Relaxed structures: CdGeS2

Biaxial strain was applied to CdGeS2 in the (001) plane. Positive strain is tensile. The atoms and the rest of the lattice relaxed, so that the only stress is the imposed one.

CdGeS2 (I4/mcm), +1.2% biaxial strain in the (001) plane, relaxed in rev-vdW-DF2 (VASP):
{"group": "I4/mcm", "cell": {"a": 8.509, "c": 5.86}, "sites": [["Cd", "4a", 0, 0, 0.25], ["Ge", "4b", 0, 0.5, 0.25], ["S", "8h", 0.1459, 0.3541, 0]]}

CdGeS2 (I4/mcm), +2.4% biaxial strain in the (001) plane, relaxed in rev-vdW-DF2 (VASP):
{"group": "I4/mcm", "cell": {"a": 8.609, "c": 5.855}, "sites": [["Cd", "4a", 0, 0, 0.25], ["Ge", "4b", 0, 0.5, 0.25], ["S", "8h", 0.1441, 0.3559, 0]]}

CdGeS2 (I4/mcm), +3.6% biaxial strain in the (001) plane, relaxed in rev-vdW-DF2 (VASP):
{"group": "I4/mcm", "cell": {"a": 8.71, "c": 5.852}, "sites": [["Cd", "4a", 0, 0, 0.25], ["Ge", "4b", 0, 0.5, 0.25], ["S", "8h", 0.1422, 0.3578, 0]]}

CdGeS2 (I4/mcm), +3.6% biaxial strain in the (001) plane, other dimensions held, relaxed in rev-vdW-DF2 (VASP):
{"group": "I4/mcm", "cell": {"a": 8.71, "c": 5.867}, "sites": [["Cd", "4a", 0, 0, 0.25], ["Ge", "4b", 0, 0.5, 0.25], ["S", "8h", 0.142, 0.358, 0]]}
